Relaxed structures: Ag3CuI4

One point defect at a time was put into Ag3CuI4: Cu vacancy; Ag vacancy (site 2 of 2). The perfect cell has 32 atoms. Its lattice was held, and the atoms relaxed.

Ag3CuI4 (I-42m), relaxed in r2SCAN (VASP):
{"group": "I-42m", "cell": {"a": 6.437, "c": 12.819}, "sites": [["Ag", "2a", 0, 0, 0], ["Ag", "4d", 0, 0.5, 0.25], ["Cu", "2b", 0, 0, 0.5], ["I", "8i", 0.2343, 0.2343, 0.618]]}

Ag3CuI4 (I-42m), relaxed in PBEsol (VASP):
{"group": "I-42m", "cell": {"a": 6.322, "c": 12.613}, "sites": [["Ag", "2a", 0, 0, 0], ["Ag", "4d", 0, 0.5, 0.25], ["Cu", "2b", 0, 0, 0.5], ["I", "8i", 0.2353, 0.2353, 0.6184]]}

Ag3CuI4 (I-42m), relaxed in vdW-DF2 (VASP):
{"group": "I-42m", "cell": {"a": 6.711, "c": 13.371}, "sites": [["Ag", "2a", 0, 0, 0], ["Ag", "4d", 0, 0.5, 0.25], ["Cu", "2b", 0, 0, 0.5], ["I", "8i", 0.2346, 0.2346, 0.6181]]}

Ag3CuI4 (I-42m), relaxed in LDA (SIESTA):
{"group": "I-42m", "cell": {"a": 6.235, "c": 12.409}, "sites": [["Ag", "2a", 0, 0, 0], ["Ag", "4d", 0, 0.5, 0.25], ["Cu", "2b", 0, 0, 0.5], ["I", "8i", 0.2354, 0.2354, 0.6183]]}

A neutral Cu vacancy in Ag3CuI4 (I-42m), 32-atom cell, relaxed in r2SCAN (VASP):
{"group": "I-4m2", "cell": {"a": 9.103, "c": 25.637}, "sites": [["Ag", "4e", 0, 0, 0.2534], ["Ag", "4f", 0, 0.5, 0.5063], ["Ag", "16j", 0.2443, 0.2544, 0.6232], ["Cu", "2a", 0, 0, 0], ["Cu", "2c", 0, 0.5, 0.25], ["Cu", "2d", 0, 0.5, 0.75], ["I", "8i", 0, 0.2316, 0.5588], ["I", "8i", 0, 0.2354, 0.0588], ["I", "8i", 0, 0.263, 0.8077], ["I", "8i", 0, 0.2684, 0.3104]]}

A neutral Cu vacancy in Ag3CuI4 (I-42m), 32-atom cell, relaxed in PBEsol (VASP):
{"group": "I-4m2", "cell": {"a": 8.941, "c": 25.227}, "sites": [["Ag", "4e", 0, 0, 0.2526], ["Ag", "4f", 0, 0.5, 0.5054], ["Ag", "16j", 0.2444, 0.2536, 0.6232], ["Cu", "2a", 0, 0, 0], ["Cu", "2c", 0, 0.5, 0.25], ["Cu", "2d", 0, 0.5, 0.75], ["I", "8i", 0, 0.2308, 0.5582], ["I", "8i", 0, 0.2366, 0.059], ["I", "8i", 0, 0.2625, 0.8084], ["I", "8i", 0, 0.2668, 0.3105]]}

A neutral Cu vacancy in Ag3CuI4 (I-42m), 32-atom cell, relaxed in vdW-DF2 (VASP):
{"group": "I-4m2", "cell": {"a": 9.491, "c": 26.743}, "sites": [["Ag", "4e", 0, 0, 0.2523], ["Ag", "4f", 0, 0.5, 0.5079], ["Ag", "16j", 0.2415, 0.2532, 0.6223], ["Cu", "2a", 0, 0, 0], ["Cu", "2c", 0, 0.5, 0.25], ["Cu", "2d", 0, 0.5, 0.75], ["I", "8i", 0, 0.2276, 0.5572], ["I", "8i", 0, 0.2357, 0.059], ["I", "8i", 0, 0.2638, 0.8086], ["I", "8i", 0, 0.2672, 0.3102]]}

A neutral Cu vacancy in Ag3CuI4 (I-42m), 32-atom cell, relaxed in LDA (SIESTA):
{"group": "I-4m2", "cell": {"a": 8.818, "c": 24.819}, "sites": [["Ag", "4e", 0, 0, 0.2512], ["Ag", "4f", 0, 0.5, 0.5068], ["Ag", "16j", 0.2421, 0.2522, 0.6224], ["Cu", "2a", 0, 0, 0], ["Cu", "2c", 0, 0.5, 0.25], ["Cu", "2d", 0, 0.5, 0.75], ["I", "8i", 0, 0.2223, 0.5554], ["I", "8i", 0, 0.2383, 0.0587], ["I", "8i", 0, 0.2637, 0.8095], ["I", "8i", 0, 0.2655, 0.3104]]}

A neutral Ag vacancy (site 2 of 2) in Ag3CuI4 (I-42m), 32-atom cell, relaxed in r2SCAN (VASP):
{"group": "I-4", "cell": {"a": 9.103, "c": 25.637}, "sites": [["Ag", "2a", 0, 0, 0], ["Ag", "2b", 0, 0, 0.5], ["Ag", "2c", 0, 0.5, 0.25], ["Ag", "4e", 0, 0, 0.2446], ["Ag", "4f", 0, 0.5, 0.0004], ["Ag", "8g", 0.2385, 0.7497, 0.8714], ["Cu", "8g", 0.2453, 0.249, 0.8728], ["I", "8g", 0.0132, 0.2477, 0.316], ["I", "8g", 0.0147, 0.7505, 0.0669], ["I", "8g", 0.016, 0.7499, 0.5663], ["I", "8g", 0.0201, 0.2619, 0.8124]]}

A neutral Ag vacancy (site 2 of 2) in Ag3CuI4 (I-42m), 32-atom cell, relaxed in PBEsol (VASP):
{"group": "I-4", "cell": {"a": 8.941, "c": 25.227}, "sites": [["Ag", "2a", 0, 0, 0], ["Ag", "2b", 0, 0, 0.5], ["Ag", "2c", 0, 0.5, 0.25], ["Ag", "4e", 0, 0, 0.2453], ["Ag", "4f", 0, 0.5, 0.0004], ["Ag", "8g", 0.2402, 0.7494, 0.8719], ["Cu", "8g", 0.2446, 0.2486, 0.873], ["I", "8g", 0.0131, 0.2478, 0.3157], ["I", "8g", 0.0134, 0.7506, 0.0667], ["I", "8g", 0.0153, 0.7497, 0.5661], ["I", "8g", 0.0178, 0.2623, 0.812]]}

A neutral Ag vacancy (site 2 of 2) in Ag3CuI4 (I-42m), 32-atom cell, relaxed in vdW-DF2 (VASP):
{"group": "I-4", "cell": {"a": 9.491, "c": 26.743}, "sites": [["Ag", "2a", 0, 0, 0], ["Ag", "2b", 0, 0, 0.5], ["Ag", "2c", 0, 0.5, 0.25], ["Ag", "4e", 0, 0, 0.2438], ["Ag", "4f", 0, 0.5, 0.0018], ["Ag", "8g", 0.237, 0.7473, 0.8707], ["Cu", "8g", 0.2405, 0.2496, 0.8714], ["I", "8g", 0.0132, 0.2475, 0.3159], ["I", "8g", 0.014, 0.7522, 0.0678], ["I", "8g", 0.0164, 0.7486, 0.5658], ["I", "8g", 0.0189, 0.2669, 0.8103]]}

A neutral Ag vacancy (site 2 of 2) in Ag3CuI4 (I-42m), 32-atom cell, relaxed in LDA (SIESTA):
{"group": "I-4", "cell": {"a": 8.818, "c": 24.819}, "sites": [["Ag", "2a", 0, 0, 0], ["Ag", "2b", 0, 0, 0.5], ["Ag", "2c", 0, 0.5, 0.25], ["Ag", "4e", 0, 0, 0.2433], ["Ag", "4f", 0, 0.5, 0.0039], ["Ag", "8g", 0.2351, 0.7453, 0.8705], ["Cu", "8g", 0.2427, 0.2515, 0.8717], ["I", "8g", 0.0115, 0.2461, 0.3156], ["I", "8g", 0.0123, 0.7541, 0.0691], ["I", "8g", 0.0154, 0.7468, 0.5654], ["I", "8g", 0.0198, 0.2737, 0.808]]}
